Computed properties of MgRu2Ge2 (I4/mmm)

This crystal was derived from CaRu2Ge2 (I4/mmm) by replacing Ca by Mg.

Method
r2SCAN: meta-GGA DFT (our DFT code), gave the structure
HSE06: hybrid DFT (our DFT code), relaxed for itself

Computing times, on virtual CPUs of a shared AMD EPYC server
Method | k-points | One run
r2SCAN (our DFT code) | 9×9×9 | 34 s on 1 CPU
LAK (VASP) | 9×9×9 | not given
HSE06 (our DFT code) | 7×7×7 | 35 s on 4 CPUs
HISS (our DFT code) | 7×7×7 | 27 s on 4 CPUs
PBEsol+DMFT (w2dynamics) | 12×12×12 | not given
One run is the wall time to compute the 5-atom cell from scratch, at fixed geometry with those k-points, plus any analysis of its bands, orbitals and charges, which differs between methods. DMFT's k-points and times are for primitive cells, which can have fewer atoms, and one run covers its bands and all the iterations of its loop.

The plasma energy is the unscreened one, from the bands' slopes on the Fermi surface, which was sampled on a fine grid of its own, and not on the k-mesh. It is not the plasmon's energy, which is shifted by transitions between bands. Among metals that have been measured, Drude fits to optical data mostly come within 10% of such values for simple and noble metals. They are up to about 40% lower for transition metals and their compounds, and lower still for strongly correlated ones. The mean over directions is a root mean square, and can be far from the value in any one direction: here the values in the basal plane and along c differ by a factor of up to 1.5. The resistivity is only the part that phonons cause in a perfect, ordered crystal, by the Boltzmann equation with harmonic phonons and no thermal expansion. In tests, half of 74 compounds measured 1.1 to 2 times r2SCAN's value, or 1.2 to 2.1 times PBEsol's, in part from their defects. A quarter measured more, carbides often several times as much, and a few about a third less than was computed. The mean over directions is the inverse of the mean conductivity, and is near a polycrystal's value. HSE06 tends to make a metal's bands too wide and its moments too large, so a GGA is often nearer to measurement.

Structure
The crystal is tetragonal (I4/mmm). Its primitive cell in POSCAR format:
MgRu2Ge2
1.0
0 -4.2151 0
-4.2151 0 0
2.1076 -2.1076 -4.7685
Mg Ge Ru
1 2 2
Direct
0 0 0
0.372 0.628 0.2561
0.628 0.372 0.7439
0.75 0.75 0.5
0.25 0.25 0.5

Stability
At 0 K, r2SCAN finds no imaginary vibration in a supercell of 135 atoms, though the machine-learned potential MACE-MPA-0 finds almost no stiffness against one strain.

Properties
Property | Method and value
Formation energy (eV/atom) | r2SCAN gives −0.253, HSE06 gives −0.350
Volume per atom (Å³) | r2SCAN gives 16.94, HSE06 gives 16.80
Resistivity from phonons at 300 K (mean over directions), in μΩ cm | r2SCAN gives 26.4
Drude plasma energy (mean over directions), in eV | r2SCAN gives 2.50

It has no band gap in r2SCAN, and the states at the Fermi level are mainly Ru d. It has none in HSE06 or HISS either. Local-orbital optB88-vdW in the program CP2K disagrees on the formation energy, giving −0.115 eV/atom. Dynamical mean-field theory (PBEsol+DMFT in w2dynamics; U = 4.7 eV and J = 0.62 eV on Ru d) describes the paramagnet at 600 K. Such results depend on U and J. The paramagnet is a Fermi liquid. It has a mass enhancement of 1.1 and no large unscreened d moment.